Relaxed structures: MoGe2

Films of MoGe2 were cut with (0001) or (11-20) faces. Each has the bulk's composition, and bare surfaces. The in-plane lattice was held at the bulk's, and all atoms relaxed.

The (11-20) surface of MoGe2 (P6222), 8.8 Å film, relaxed in r2SCAN:
33
Lattice="6.765 0 0 0 8.3233 0 0 0 20.1713" pbc="T T F"
Ge 6.742 3.561 6.395
Ge 2.278 4.763 6.395
Ge 6.726 0.64 6.453
Ge 2.293 7.683 6.453
Mo 2.11 2.079 6.714
Mo 0.145 6.245 6.714
Ge 4.575 2.616 7.405
Ge 4.445 5.707 7.405
Mo 4.51 0 7.743
Ge 2.295 3.51 8.839
Ge 6.725 4.814 8.839
Ge 2.251 0.69 8.908
Mo 0.008 2.082 8.903
Mo 2.247 6.242 8.903
Ge 0.004 7.633 8.908
Ge 4.51 1.414 10.086
Mo 4.51 4.162 10.086
Ge 4.51 6.91 10.086
Ge 0.004 0.69 11.263
Mo 2.247 2.082 11.268
Ge 6.725 3.51 11.332
Ge 2.295 4.814 11.332
Mo 0.008 6.242 11.268
Ge 2.251 7.633 11.263
Mo 4.51 0 12.428
Ge 4.445 2.616 12.766
Ge 4.575 5.707 12.766
Mo 0.145 2.079 13.457
Mo 2.11 6.245 13.457
Ge 2.293 0.64 13.718
Ge 6.726 7.683 13.718
Ge 2.278 3.561 13.776
Ge 6.742 4.763 13.776

The (11-20) surface of MoGe2 (P6222), 8.8 Å film, relaxed in PBEsol:
33
Lattice="6.7468 0 0 0 8.2797 0 0 0 20.1713" pbc="T T F"
Ge 6.725 3.545 6.415
Ge 2.271 4.735 6.415
Ge 6.7 0.65 6.473
Ge 2.296 7.629 6.473
Mo 2.108 2.06 6.729
Mo 0.141 6.22 6.729
Ge 4.551 2.619 7.43
Ge 4.444 5.661 7.43
Mo 4.498 0 7.752
Ge 2.245 0.685 8.913
Mo 0.003 2.073 8.912
Ge 2.285 3.485 8.851
Ge 6.71 4.794 8.851
Mo 2.246 6.207 8.912
Ge 0.004 7.595 8.913
Ge 4.498 1.407 10.086
Mo 4.498 4.14 10.086
Ge 4.498 6.873 10.086
Ge 0.004 0.685 11.258
Mo 2.246 2.073 11.259
Ge 6.71 3.485 11.321
Ge 2.285 4.794 11.321
Mo 0.003 6.207 11.259
Ge 2.245 7.595 11.258
Mo 4.498 0 12.42
Ge 4.444 2.619 12.741
Ge 4.551 5.661 12.741
Mo 0.141 2.06 13.443
Mo 2.108 6.22 13.443
Ge 2.296 0.65 13.698
Ge 6.7 7.629 13.698
Ge 2.271 3.545 13.757
Ge 6.725 4.735 13.757
